Crystal record: Ni2InSb (Immm)

The starting structure is that of TiSi (Pnma), with Ti replaced by Ni and Si replaced by equal parts of In and Sb in one ordered arrangement.

PBE: plane-wave DFT (VASP), gave the structure
PET-OMat-S: machine-learned potential, relaxed for itself

Computing times, on virtual CPUs of a shared server
Method | k-points | One run
PBE (VASP) | 11×11×11 | 2.1 min on 1 CPU
rSCAN (VASP) | 11×11×11 | 8 min on 6 CPUs
PET-OMat-S | n/a | under 1 s on 1 CPU
One run is the wall time to compute the 4-atom cell from scratch, at fixed geometry with those k-points, plus any analysis of its bands, orbitals and charges, which differs between methods.

A machine-learned potential finds that this structure, once disturbed, distorts and gains at least 170 meV per atom. The density of states is a broadened average over interpolated bands, and can be 20% or more from the value at the Fermi level itself. The properties listed below are for a state with no moment on Ni. The Fermi velocity is from interpolated bands, which at times puts it 10 to 20% too low.

Orthorhombic, Immm (No. 71), with a = 4.426 Å, b = 4.697 Å, c = 6.352 Å
Ni 4j (1/2, 0, 0.246)
In 2c (0, 0, 1/2)
Sb 2a (0, 0, 0)

Property | PBE | PET-OMat-S
Formation energy (eV/atom) | 0.049 | 0.052
Volume per atom (Å³) | 16.51 | 16.32
Bulk modulus (GPa) | n/a | 104
Density of states at E_F (states/eV per atom) | 0.55 | n/a
Mean Fermi velocity (10⁵ m/s) | 4.8 | n/a

It has no band gap in PBE, and the states at the Fermi level are mainly Ni d. Local-orbital RPBE in the program SIESTA has no result, as its relaxation didn't settle in 14 steps.

At 0 K, PET-OMat-S finds it unstable, with imaginary vibration in a supercell of 32 atoms (down to 57i cm⁻¹). In PBE it is unstable against its elements.